Relaxed structures: Y2Sc6O

In Y2Sc6O, one O atom in 4 was replaced by B, N or F. All runs used one cell of 36 atoms, in which the atoms and the lattice relaxed.

B substituting for O in Y2Sc6O (Fm-3m), 1 in 4, relaxed in r2SCAN:
{"group": "Pm-3m", "cell": {"a": 9.498}, "sites": [["B", "1a", 0, 0, 0], ["O", "3c", 0, 0.5, 0.5], ["Sc", "6e", 0, 0, 0.2561], ["Sc", "6f", 0.2388, 0.5, 0.5], ["Sc", "12h", 0, 0.2649, 0.5], ["Y", "8g", 0.2454, 0.2454, 0.2454]]}

B substituting for O in Y2Sc6O (Fm-3m), 1 in 4, relaxed in PBEsol:
{"group": "Pm-3m", "cell": {"a": 9.329}, "sites": [["B", "1a", 0, 0, 0], ["O", "3c", 0, 0.5, 0.5], ["Sc", "6e", 0, 0, 0.2569], ["Sc", "6f", 0.2406, 0.5, 0.5], ["Sc", "12h", 0, 0.2632, 0.5], ["Y", "8g", 0.2459, 0.2459, 0.2459]]}

N substituting for O in Y2Sc6O (Fm-3m), 1 in 4, relaxed in r2SCAN:
{"group": "Pm-3m", "cell": {"a": 9.488}, "sites": [["N", "1a", 0, 0, 0], ["O", "3c", 0, 0.5, 0.5], ["Sc", "6e", 0, 0, 0.2357], ["Sc", "6f", 0.2372, 0.5, 0.5], ["Sc", "12h", 0, 0.2631, 0.5], ["Y", "8g", 0.2514, 0.2514, 0.2514]]}

N substituting for O in Y2Sc6O (Fm-3m), 1 in 4, relaxed in PBEsol:
{"group": "Pm-3m", "cell": {"a": 9.314}, "sites": [["N", "1a", 0, 0, 0], ["O", "3c", 0, 0.5, 0.5], ["Sc", "6e", 0, 0, 0.2377], ["Sc", "6f", 0.2395, 0.5, 0.5], ["Sc", "12h", 0, 0.2614, 0.5], ["Y", "8g", 0.2513, 0.2513, 0.2513]]}

F substituting for O in Y2Sc6O (Fm-3m), 1 in 4, relaxed in r2SCAN:
{"group": "Pm-3m", "cell": {"a": 9.481}, "sites": [["F", "1a", 0, 0, 0], ["O", "3c", 0, 0.5, 0.5], ["Sc", "6e", 0, 0, 0.2505], ["Sc", "6f", 0.2387, 0.5, 0.5], ["Sc", "12h", 0, 0.2631, 0.5], ["Y", "8g", 0.2479, 0.2479, 0.2479]]}

F substituting for O in Y2Sc6O (Fm-3m), 1 in 4, relaxed in PBEsol:
{"group": "Pm-3m", "cell": {"a": 9.309}, "sites": [["F", "1a", 0, 0, 0], ["O", "3c", 0, 0.5, 0.5], ["Sc", "6e", 0, 0, 0.2519], ["Sc", "6f", 0.2396, 0.5, 0.5], ["Sc", "12h", 0, 0.2609, 0.5], ["Y", "8g", 0.2482, 0.2482, 0.2482]]}
